Relaxed structures: SnGe7

One point defect at a time was put into SnGe7: Ge vacancy (site 2 of 3); Ge vacancy (site 3 of 3). The perfect cell has 32 atoms. Its lattice was held, and the atoms relaxed.

SnGe7 (R3), relaxed in LDA (CP2K):
{"group": "R3", "cell": {"a": 9.956, "c": 5.938}, "sites": [["Ge", "3a", 0, 0, 0.2679], ["Ge", "9b", 0.0397, 0.7613, 0.7724], ["Ge", "9b", 0.0977, 0.403, 0.9009], ["Sn", "3a", 0, 0, 0.7122]]}

A neutral Ge vacancy (site 2 of 3) in SnGe7 (R3), 32-atom cell, relaxed in r2SCAN (our DFT code):
31
Lattice="0 -5.8463 8.0599 -5.063 2.9232 8.0599 -5.063 -2.9232 -8.0599" pbc="T T T"
Ge -5.267 -2.956 -6.538
Sn -5.105 -2.907 -3.852
Ge -2.557 -2.588 -0.627
Ge -6.521 -0.84 -0.603
Ge -6.267 -5.303 -0.548
Ge -5.111 -2.969 -0.465
Ge -1.057 -2.408 1.394
Ge -7.686 0.236 1.386
Sn -5.048 -2.873 2.202
Ge -3.55 -5.053 2.628
Ge -7.674 -3.352 2.648
Ge -3.94 -0.398 2.585
Ge -7.666 -5.747 3.309
Ge -1.586 -3.845 3.386
Ge -6.082 0.581 3.368
Ge -8.567 -2.117 4.65
Ge -4.052 -6.314 4.713
Ge -2.646 -0.355 4.692
Ge -6.175 -5.272 5.377
Ge -2.565 -2.696 5.399
Ge -6.58 -0.888 5.422
Ge -5.072 -2.963 5.753
Ge -9.198 -3.386 6.733
Ge -3.42 0.84 6.701
Ge -2.633 -6.03 6.796
Sn -4.943 -3.018 8.446
Ge -7.663 -3.277 8.7
Ge -4.031 -0.503 8.683
Ge -2.64 -4.58 9.077
Ge -5.135 -2.918 11.705
Sn -5.054 -2.94 14.4

A neutral Ge vacancy (site 2 of 3) in SnGe7 (R3), 32-atom cell, relaxed in PBEsol (our DFT code):
31
Lattice="0 -5.8362 7.9639 -5.0543 2.9181 7.9639 -5.0543 -2.9181 -7.9639" pbc="T T T"
Ge -5.234 -2.928 -6.462
Sn -5.115 -2.918 -3.704
Ge -5.114 -2.992 -0.558
Ge -2.567 -2.544 -0.597
Ge -6.493 -0.833 -0.558
Ge -6.28 -5.333 -0.454
Ge -1.055 -2.377 1.407
Ge -7.684 0.236 1.405
Sn -5.042 -2.846 2.192
Ge -3.896 -0.366 2.418
Ge -3.551 -5.044 2.555
Ge -7.678 -3.343 2.565
Ge -7.662 -5.736 3.277
Ge -6.043 0.566 3.327
Ge -1.579 -3.844 3.365
Ge -4.03 -6.309 4.637
Ge -8.541 -2.122 4.573
Ge -2.689 -0.396 4.587
Ge -6.183 -5.279 5.313
Ge -2.558 -2.734 5.381
Ge -6.556 -0.872 5.383
Ge -5.078 -2.974 5.608
Ge -9.201 -3.401 6.624
Ge -3.406 0.834 6.594
Ge -2.723 -5.932 6.771
Sn -4.917 -3.101 8.343
Ge -4.059 -0.55 8.524
Ge -7.634 -3.269 8.55
Ge -2.425 -4.391 9.059
Ge -5.124 -2.922 11.568
Sn -5.105 -2.969 14.306

A neutral Ge vacancy (site 2 of 3) in SnGe7 (R3), 32-atom cell, relaxed in LDA (CP2K):
31
Lattice="0 -5.7484 7.9173 -4.9782 2.8742 7.9173 -4.9782 -2.8742 -7.9173" pbc="T T T"
Ge -5.174 -2.879 -6.41
Sn -5.027 -2.864 -3.747
Ge -2.522 -2.539 -0.601
Ge -6.401 -0.821 -0.577
Ge -6.188 -5.244 -0.478
Ge -5.036 -2.939 -0.481
Ge -1.044 -2.345 1.385
Ge -7.567 0.223 1.375
Sn -4.963 -2.82 2.173
Ge -3.856 -0.385 2.489
Ge -3.485 -4.966 2.571
Ge -7.551 -3.293 2.581
Ge -7.53 -5.666 3.239
Ge -1.543 -3.773 3.336
Ge -5.978 0.572 3.305
Ge -3.974 -6.212 4.624
Ge -8.426 -2.088 4.564
Ge -2.619 -0.362 4.596
Ge -6.089 -5.192 5.278
Ge -2.511 -2.675 5.327
Ge -6.461 -0.861 5.335
Ge -4.99 -2.922 5.602
Ge -9.054 -3.342 6.61
Ge -3.365 0.825 6.576
Ge -2.618 -5.893 6.696
Sn -4.86 -2.999 8.266
Ge -7.527 -3.219 8.532
Ge -3.979 -0.515 8.508
Ge -2.516 -4.419 8.944
Ge -5.041 -2.869 11.495
Sn -4.99 -2.904 14.151

A neutral Ge vacancy (site 3 of 3) in SnGe7 (R3), 32-atom cell, relaxed in r2SCAN (our DFT code):
{"group": "R3", "cell": {"a": 10.126, "c": 24.18}, "sites": [["Ge", "3a", 0, 0, 0.3182], ["Ge", "3a", 0, 0, 0.5713], ["Ge", "3a", 0, 0, 0.8199], ["Ge", "9b", 0.0325, 0.7585, 0.4449], ["Ge", "9b", 0.0344, 0.7756, 0.1911], ["Ge", "9b", 0.0436, 0.7614, 0.9428], ["Ge", "9b", 0.0438, 0.7591, 0.6954], ["Ge", "9b", 0.0964, 0.4013, 0.9787], ["Ge", "9b", 0.0983, 0.3974, 0.2254], ["Ge", "9b", 0.1005, 0.4074, 0.7311], ["Ge", "9b", 0.106, 0.4031, 0.4765], ["Sn", "3a", 0, 0, 0.1314], ["Sn", "3a", 0, 0, 0.4271], ["Sn", "3a", 0, 0, 0.6812], ["Sn", "3a", 0, 0, 0.9286]]}

A neutral Ge vacancy (site 3 of 3) in SnGe7 (R3), 32-atom cell, relaxed in PBEsol (our DFT code):
{"group": "R3", "cell": {"a": 10.109, "c": 23.892}, "sites": [["Ge", "3a", 0, 0, 0.3237], ["Ge", "3a", 0, 0, 0.5658], ["Ge", "3a", 0, 0, 0.8091], ["Ge", "9b", 0.0326, 0.7774, 0.1908], ["Ge", "9b", 0.0336, 0.7553, 0.4443], ["Ge", "9b", 0.0457, 0.6188, 0.3597], ["Ge", "9b", 0.049, 0.7662, 0.9412], ["Ge", "9b", 0.095, 0.4042, 0.9813], ["Ge", "9b", 0.0987, 0.3963, 0.2273], ["Ge", "9b", 0.1021, 0.4024, 0.4773], ["Ge", "9b", 0.1038, 0.4151, 0.732], ["Sn", "3a", 0, 0, 0.1326], ["Sn", "3a", 0, 0, 0.4368], ["Sn", "3a", 0, 0, 0.6827], ["Sn", "3a", 0, 0, 0.9225]]}

A neutral Ge vacancy (site 3 of 3) in SnGe7 (R3), 32-atom cell, relaxed in LDA (CP2K):
{"group": "R3", "cell": {"a": 9.956, "c": 23.752}, "sites": [["Ge", "3a", 0, 0, 0.3162], ["Ge", "3a", 0, 0, 0.5709], ["Ge", "3a", 0, 0, 0.8192], ["Ge", "9b", 0.0316, 0.7584, 0.4448], ["Ge", "9b", 0.034, 0.7765, 0.1913], ["Ge", "9b", 0.0441, 0.762, 0.9425], ["Ge", "9b", 0.0442, 0.7593, 0.6952], ["Ge", "9b", 0.0948, 0.4018, 0.9793], ["Ge", "9b", 0.0975, 0.3984, 0.2258], ["Ge", "9b", 0.1023, 0.4119, 0.7314], ["Ge", "9b", 0.1047, 0.4035, 0.4764], ["Sn", "3a", 0, 0, 0.1325], ["Sn", "3a", 0, 0, 0.4262], ["Sn", "3a", 0, 0, 0.6816], ["Sn", "3a", 0, 0, 0.9286]]}
